Magnetic moments of V2Se2O11 (C2/c)

The starting structure is Materials Project mp-972384.

VASP relaxed the atoms and the lattice in PBE+U, with PBE PAW potentials (O, V_pv, Se), a 520 eV cutoff, Gaussian smearing of 0.05 eV, U = 3.25 eV on V d and 4×4×3 k-points along the computed cell's own vectors. r2SCAN was run once at that geometry, with no U, from the same starting spins. The spins are collinear and spin–orbit coupling is left out, so no moment has an orbital part. An atom's moment is the part within a sphere round it, so the atoms' moments needn't add up to the cell's.

Computing times, on virtual CPUs of a shared Intel Xeon server
Method | k-points | Work | Runs | Total CPU time
PBE+U (VASP) | 4×4×3 | 1 cell of 30 atoms, relaxed | 4 | 4.6 h
r2SCAN (VASP) | 4×4×3 | 1 cell of 30 atoms, fixed geometry | 1 | 2.7 h
A total includes any relaxation, mostly from another method's geometry, and further runs for band edges, spin states, other properties or references, whose cells and meshes can differ.

The PBE+U formation energy is against the pure elements, each relaxed by the same method but with no U on V. It includes the fitted corrections of Wang et al. (2021) that the Materials Project uses: −0.687 eV for each O and −1.700 eV for each V. In a test on known compounds, such values lay typically 0.05 eV per atom from measured enthalpies, and over 0.18 in one case of ten. It doesn't show whether the crystal is stable against other compounds.

The crystal is monoclinic, C2/c (No. 15), with a = 15.651 Å, b = 5.693 Å, c = 10.264 Å, β = 110.1°. These and the sites are of the conventional cell, and the computed one has 30 atoms.

Element | Site | Position | Spin moment in PBE+U (μB) | Spin moment in r2SCAN (μB)
O | 4e | 0, 0.1264, 1/4 | 0.00 | 0.00
O | 8f | 0.3540, 0.3784, 0.0962 | 0.00 | 0.00
O | 8f | 0.1450, 0.3540, 0.4378 | 0.00 | 0.00
O | 8f | 0.1003, 0.0837, 0.6228 | 0.00 | 0.00
O | 8f | 0.2429, 0.1698, 0.2869 | 0.00 | 0.00
O | 8f | 0.0923, 0.4335, 0.1375 | 0.00 | 0.00
V | 8f | 0.1213, 0.0940, 0.2977 | 0.00 | 0.00
Se | 8f | 0.3523, 0.1556, 0.3958 | 0.00 | 0.00

Property | Method and value
Net spin moment of the 30-atom cell | PBE+U gives 0.00 μB, r2SCAN gives 0.02 μB
Formation energy | PBE+U gives −1.586 eV/atom
Volume | PBE+U gives 14.31 Å³ per atom

In PBE+U the state given has no atom with a moment of 0.1 μB or more, and a gap at the computed k-points. Its spins started with sizes of 3 μB on V. The crystal was first relaxed from a start with parallel spins, and two other patterns of signs were then tried at that geometry. Both ended with much the same moments as the first. An order that wasn't tried may lie lower. The relaxation kept the symmetry of the atoms and their starting spins. Any distortions of under 0.02 Å were then averaged out.